Computed properties of SiAl2C (R-3m)

This crystal was built from GaAl2C (R-3m) by replacing Ga by Si.

Method
r2SCAN: meta-GGA DFT (our DFT code), gave the structure
PBEsol: plane-wave DFT (our DFT code), relaxed for itself
RPA@r2SCAN: random-phase approximation (VASP), at the r2SCAN geometry

Computing times, on virtual CPUs of a shared AMD EPYC server
Method | k-points | One run
r2SCAN (our DFT code) | 14×14×14 | 38 s on 1 CPU
r2SCAN (VASP) | 14×14×14 | not given
PBEsol (our DFT code) | 14×14×14 | 28 s on 1 CPU
MS2 (VASP) | 14×14×14 | not given
HSE06 (our DFT code) | 11×11×11 | 42 s on 4 CPUs
HISS (our DFT code) | 11×11×11 | 51 s on 4 CPUs
RPA@r2SCAN (VASP) | n/a | not given
One run is the wall time to compute the 4-atom cell from scratch, at fixed geometry with those k-points, plus any analysis of its bands, orbitals and charges, which differs between methods. The RPA's time for a cell covers about twenty starts of its program, on the primitive cell and several k-meshes, which count as one run.

A machine-learned potential finds that this structure, once disturbed, distorts and gains at least 73 meV per atom. The formation energy's elemental references include diamond-cubic C. The RPA's numerical error is about 5 meV per atom in a crystal with a clear gap and 15 in one without, or at times three times that, so it doesn't resolve smaller differences. The density of states is a broadened average over interpolated bands, and can be 20% or more from the value at the Fermi level itself.

Structure
data_SiAl2C
_symmetry_space_group_name_H-M 'R-3m'
_symmetry_Int_Tables_number 166
_cell_length_a 3.098
_cell_length_b 3.098
_cell_length_c 20.463
_cell_angle_alpha 90
_cell_angle_beta 90
_cell_angle_gamma 120
loop_
_atom_site_label
_atom_site_fract_x
_atom_site_fract_y
_atom_site_fract_z
C1 0 0 0.5
Al1 0 0 0.1171
Si1 0 0 0

Properties
Property | r2SCAN | PBEsol | RPA@r2SCAN
Formation energy (eV/atom) | 0.085 | 0.112 | 0.043
Volume per atom (Å³) | 14.17 | 14.05 | n/a
Bulk modulus (GPa) | n/a | 123 | n/a
Density of states at E_F (states/eV per atom) | 0.17 | 0.19 | n/a
Shear modulus (GPa) | n/a | 45 | n/a

It has no band gap in r2SCAN, and the states at the Fermi level are mainly Si p and Al p. It has none in HSE06 or HISS either.

Stability
At 0 K, PBEsol finds it unstable, with imaginary vibration at the zone centre (down to 51i cm⁻¹). In r2SCAN it is unstable against its elements.